Co2Ni2SnGe (P3m1)

This crystal was derived from Co2Ni2SiGe (P3m1; itself made from Co2Ge by substitution) by replacing Si by Sn.

We optimised the atoms and lattice with plane-wave PBEsol in VASP, keeping the symmetry. For comparison we relaxed it with the machine-learned potential SevenNet-l3i5.

Computing times, on virtual CPUs of a shared server
Method | k-points | One run
PBEsol (VASP) | 12×12×8 | 3.4 min on 8 CPUs
SevenNet-l3i5 | n/a | under 1 s on 1 CPU
One run is the wall time to compute the 6-atom cell from scratch, at fixed geometry with those k-points, plus any analysis of its bands, orbitals and charges, which differs between methods.

A machine-learned potential finds that this structure, once disturbed, distorts and gains at least 21 meV per atom. The density of states is a broadened average over interpolated bands, and can be 20% or more from the value at the Fermi level itself. The spins were started parallel, and another order may lie lower.

Method | Formation energy (eV/atom) | Spin moment per atom (μB) | Volume per atom (Å³) | Density of states at E_F (states/eV per atom)
PBEsol | −0.132 | 0.04 | 12.27 | 0.88
SevenNet-l3i5 | −0.124 | n/a | 12.85 | n/a

It has no band gap in PBEsol, and the states at the Fermi level are mainly Co d and Ni d.

At 0 K, SevenNet-l3i5 finds almost no stiffness against one strain.

The crystal is trigonal (P3m1). Its primitive cell in extended XYZ format, in Å:
6
Lattice="4.062 0 0 -2.031 3.5178 0 0 0 5.1526" pbc="T T T"
Sn 2.031 1.173 4.069
Co 2.031 1.173 1.455
Co 0 0 0.107
Ni 0 0 2.565
Ni 0 2.345 3.543
Ge 0 2.345 1.143